Orthorhombic Fe4Pt5Ni7 from first principles

The starting structure is that of Ni3Fe (Pm-3m), with 5/12 of the Ni replaced by Pt in one ordered arrangement.

We optimised the atoms and lattice with plane-wave PBEsol, keeping the symmetry. We then ran r2SCAN+rVV10 on the result. For comparison we relaxed it with the machine-learned potential PET-OMat-S.

Computing times, on virtual CPUs of a shared Intel Xeon (Granite Rapids) server
Method | k-points | One run
PBEsol | 6×6×4 | 2.1 min on 16 CPUs
r2SCAN+rVV10 | 6×6×4 | 12 min on 2 CPUs
PET-OMat-S | n/a | under 1 s on 1 CPU
One run is the wall time to compute the 16-atom cell from scratch, at fixed geometry with those k-points, plus any analysis of its bands, orbitals and charges, which differs between methods.

The density of states is a broadened average over interpolated bands, and can be 20% or more from the value at the Fermi level itself. The spins were started parallel, and another order may lie lower.

The crystal is orthorhombic (Cmm2). Its primitive cell in extended XYZ format, in Å:
16
Lattice="3.707 -3.6207 0 3.707 3.6207 0 0 0 7.3303" pbc="T T T"
Fe 1.854 1.81 0.078
Fe 1.854 1.81 3.584
Fe 1.854 -1.81 0.078
Fe 1.854 -1.81 3.584
Ni 3.707 1.812 5.466
Ni 1.884 0 1.865
Ni 3.707 0 3.614
Ni 3.707 1.77 1.871
Ni 3.707 -1.812 5.466
Ni 5.53 0 1.865
Ni 3.707 -1.77 1.871
Pt 1.888 0 5.454
Pt 3.707 0 0.071
Pt 5.526 0 5.454
Pt 0 0 0.082
Pt 0 0 3.579

Property | Method and value
Formation energy (eV/atom) | PBEsol gives −0.142, PET-OMat-S gives −0.169
Bulk modulus (GPa) | PET-OMat-S gives 137
Density of states within 0.4 eV of E_F (states/eV per atom) | PBEsol gives 0.93, r2SCAN+rVV10 gives 0.59

At 0 K, PET-OMat-S finds no imaginary vibration in a supercell of 64 atoms.